Relaxed structures: AuInSn2

Films of AuInSn2 with (11-20) faces were cut to different thicknesses. Each has the bulk's composition, and bare surfaces. Indices refer to the conventional cell of the ordered crystal (R3m). The in-plane lattice was held at the bulk's, and all atoms relaxed.

AuInSn2 (R3m), relaxed in PBEsol (VASP):
{"group": "R3m", "cell": {"a": 4.371, "c": 18.641}, "sites": [["Au", "3a", 0, 0, 0.0007], ["In", "3a", 0, 0, 0.1653], ["Sn", "3a", 0, 0, 0.3984], ["Sn", "3a", 0, 0, 0.5991]]}

AuInSn2 (R3m), relaxed in LDA (SIESTA):
{"group": "R3m", "cell": {"a": 4.373, "c": 18.201}, "sites": [["Au", "3a", 0, 0, 0.9998], ["In", "3a", 0, 0, 0.1661], ["Sn", "3a", 0, 0, 0.4001], ["Sn", "3a", 0, 0, 0.5975]]}

The (11-20) surface of AuInSn2 (R3m), 4.3 Å film, relaxed in r2SCAN (VASP):
8
Lattice="6.911 0.019 0 -2.7851 7.0417 0 0 0 15.1699" pbc="T T F"
Sn -1.212 5.968 5.935
Sn 5.245 0.846 6.505
Au -1.07 3.458 6.96
In 1.312 4.991 7.278
In 2.704 1.47 7.892
Au -2.462 6.979 8.21
Sn 3.852 4.367 8.665
Sn 0.181 2.447 9.235

The (11-20) surface of AuInSn2 (R3m), 4.3 Å film, relaxed in PBEsol (VASP):
8
Lattice="6.7048 -0.0623 0 -2.7848 7.041 0 0 0 15.1699" pbc="T T F"
Sn -1.405 6.034 6.068
Sn 5.252 0.676 6.487
Au -1.093 3.429 6.691
In 1.214 5.001 7.436
In 2.607 1.48 7.734
Au -2.485 6.95 8.479
Sn 3.86 4.196 8.683
Sn -0.012 2.514 9.101

The (11-20) surface of AuInSn2 (R3m), 4.3 Å film, relaxed in LDA (SIESTA):
8
Lattice="6.5709 -0.1164 0 -2.7859 7.0439 0 0 0 15.1699" pbc="T T F"
Sn -1.181 5.987 6.025
Sn 4.998 0.66 6.221
Au -1.245 3.402 6.958
In 1.194 5.016 7.5
In 2.587 1.494 7.67
Au -2.638 6.924 8.212
Sn 3.605 4.182 8.948
Sn 0.212 2.466 9.145

The (11-20) surface of AuInSn2 (R3m), 6.5 Å film, relaxed in r2SCAN (VASP):
12
Lattice="6.911 0.019 0 -2.7851 7.0417 0 0 0 17.3398" pbc="T T F"
Sn 5.684 0.958 6.053
In 1.483 5.184 6.533
Au -0.96 3.664 6.871
Sn -1.626 6.381 6.875
In 3.297 0.797 8.67
Sn 0.468 2.084 8.67
Sn 3.8 3.9 8.67
Au 3.011 6.652 8.67
Au -0.96 3.664 10.469
Sn -1.626 6.381 10.465
In 1.483 5.184 10.807
Sn 5.684 0.958 11.287

The (11-20) surface of AuInSn2 (R3m), 6.5 Å film, relaxed in PBEsol (VASP):
12
Lattice="6.7048 -0.0623 0 -2.7848 7.041 0 0 0 17.3398" pbc="T T F"
Sn 5.444 0.905 6.084
In 1.402 5.112 6.571
Au -0.997 3.654 6.876
Sn -1.636 6.372 6.85
In 3.22 0.732 8.67
Sn 0.481 2.13 8.67
Sn 3.582 3.807 8.67
Au 2.9 6.604 8.67
Au -0.997 3.654 10.464
Sn -1.636 6.372 10.49
In 1.402 5.112 10.769
Sn 5.444 0.905 11.255

The (11-20) surface of AuInSn2 (R3m), 6.5 Å film, relaxed in LDA (SIESTA):
12
Lattice="6.5709 -0.1164 0 -2.7859 7.0439 0 0 0 17.3398" pbc="T T F"
Sn 5.308 0.869 6.094
In 1.367 5.075 6.543
Sn -1.634 6.385 6.821
Au -1.024 3.67 6.913
In 3.149 0.676 8.67
Sn 0.475 2.123 8.67
Sn 3.41 3.738 8.67
Au 2.802 6.545 8.67
Au -1.024 3.67 10.427
Sn -1.634 6.385 10.519
In 1.367 5.075 10.797
Sn 5.308 0.869 11.246

The (11-20) surface of AuInSn2 (R3m), 8.7 Å film, relaxed in r2SCAN (VASP):
16
Lattice="6.911 0.019 0 -2.7851 7.0417 0 0 0 19.5097" pbc="T T F"
Sn 5.811 1.102 6.338
In 1.524 5.47 6.443
Au -0.661 3.794 7.094
Sn -1.477 6.5 7.077
Sn 3.612 3.873 7.984
In 3.383 0.975 8.761
Au 3.137 6.629 8.905
Sn 0.133 2.201 9.269
Sn -1.26 5.722 10.241
Au 4.529 3.108 10.605
In 1.99 4.496 10.749
Sn 5.004 0.353 11.526
Au 0.732 0.273 12.415
Sn -0.084 2.979 12.433
In 2.917 1.949 13.067
Sn 4.419 4.623 13.172

The (11-20) surface of AuInSn2 (R3m), 8.7 Å film, relaxed in PBEsol (VASP):
16
Lattice="6.7048 -0.0623 0 -2.7848 7.041 0 0 0 19.5097" pbc="T T F"
Sn 5.597 1.12 6.428
In 1.426 5.492 6.407
Sn -1.523 6.493 7.045
Au -0.657 3.829 7.267
Sn 3.36 3.767 7.969
In 3.288 0.899 8.791
Au 2.976 6.5 8.918
Sn 0.175 2.119 9.342
Sn -1.218 5.639 10.168
Au 4.369 2.979 10.592
In 1.895 4.42 10.719
Sn 4.753 0.247 11.541
Au 0.735 0.308 12.243
Sn -0.131 2.973 12.464
In 2.819 1.971 13.103
Sn 4.205 4.64 13.081

The (11-20) surface of AuInSn2 (R3m), 8.7 Å film, relaxed in LDA (SIESTA):
16
Lattice="6.5709 -0.1164 0 -2.7859 7.0439 0 0 0 19.5097" pbc="T T F"
In 1.3 5.525 6.35
Sn 5.528 1.168 6.549
Sn -1.523 6.496 6.988
Au -0.752 3.869 7.632
Sn 3.003 3.692 7.945
In 3.298 0.846 8.759
Au 2.935 6.401 8.956
Sn 0.316 2.018 9.464
Sn -1.077 5.54 10.046
Au 4.328 2.879 10.554
In 1.905 4.368 10.751
Sn 4.396 0.17 11.565
Au 0.641 0.347 11.878
Sn -0.13 2.974 12.522
Sn 4.135 4.69 12.961
In 2.693 2.003 13.159
